Relaxed structures: Ti8N3O2

Films of Ti8N3O2 with (110) faces were cut to different thicknesses. Each has the bulk's composition, and bare surfaces. Indices refer to the conventional cell of the ordered crystal (C2/m). The in-plane lattice was held at the bulk's, and all atoms relaxed.

The (110) surface of Ti8N3O2 (C2/m), 5.0 Å film, relaxed in PBEsol (Quantum ESPRESSO):
13
Lattice="5.1539 0.0007 0 -1.8129 5.6434 0 0 0 16.7838" pbc="T T F"
Ti 2.436 2.339 6.709
Ti 1.543 5.12 6.755
O 1.626 0.52 6.998
N 0.752 3.352 7.079
Ti -0.057 1.587 7.708
Ti -0.927 4.348 7.724
N 3.341 2.572 8.392
Ti 2.454 0.796 9.059
Ti 1.584 3.557 9.076
N 0.775 1.791 9.704
O -0.099 4.624 9.786
Ti 5.138 0.025 10.029
Ti 4.246 2.806 10.075

The (110) surface of Ti8N3O2 (C2/m), 10.1 Å film, relaxed in PBEsol (Quantum ESPRESSO):
26
Lattice="5.1539 0.0007 0 -1.8129 5.6434 0 0 0 21.8089" pbc="T T F"
Ti 2.413 2.319 6.725
Ti 1.505 5.084 6.663
O 1.567 0.494 7.015
N 0.709 3.324 7.051
Ti -0.939 4.322 7.718
Ti -0.082 1.597 7.754
N 3.339 2.58 8.424
Ti 2.459 0.782 8.991
Ti 1.591 3.606 9.025
N 0.753 1.797 9.631
O -0.171 4.601 9.656
Ti 4.179 2.761 10.242
Ti 5.136 0.022 10.298
Ti 1.545 2.051 11.511
Ti 0.689 4.956 11.567
N 0.774 0.275 12.178
O -0.115 3.115 12.153
Ti 4.222 1.29 12.818
Ti 3.277 4.11 12.784
N 1.529 5.136 13.385
Ti 1.609 0.475 14.055
Ti 0.653 3.393 14.091
O -0.04 1.578 14.794
N -0.995 4.391 14.758
Ti 3.363 2.632 15.146
Ti 2.454 5.397 15.084

The (110) surface of Ti8N3O2 (C2/m), 15.1 Å film, relaxed in PBEsol (Quantum ESPRESSO):
39
Lattice="5.1539 0.0007 0 -1.8129 5.6434 0 0 0 26.8341" pbc="T T F"
Ti 2.405 2.319 6.72
Ti 1.501 5.087 6.676
O 1.56 0.493 7.015
N 0.699 3.323 7.047
Ti -0.091 1.595 7.746
Ti -0.949 4.317 7.713
N 3.328 2.576 8.42
Ti 2.449 0.78 8.993
Ti 1.579 3.6 9.021
N 0.737 1.793 9.623
O -0.181 4.6 9.658
Ti 4.167 2.765 10.237
Ti 5.111 0.016 10.283
Ti 1.511 2.044 11.503
Ti 0.663 4.922 11.562
N 0.751 0.253 12.165
O -0.166 3.095 12.161
Ti 4.201 1.249 12.79
Ti 3.239 4.142 12.822
N 1.527 5.144 13.417
Ti 1.629 0.502 14.012
Ti 0.666 3.395 14.044
O -0.12 1.549 14.673
N -1.038 4.39 14.669
Ti 3.356 2.6 15.332
Ti 2.392 5.365 15.272
Ti 0.701 1.879 16.597
Ti -0.243 4.628 16.551
O 5.048 0.044 17.176
N 4.13 2.852 17.211
Ti 3.289 1.044 17.813
Ti 2.419 3.864 17.841
N 1.54 2.068 18.414
Ti 0.662 0.326 19.121
Ti -0.196 3.049 19.088
N 4.168 1.321 19.787
O 3.308 4.151 19.819
Ti 2.463 2.325 20.114
Ti 1.554 5.201 20.158
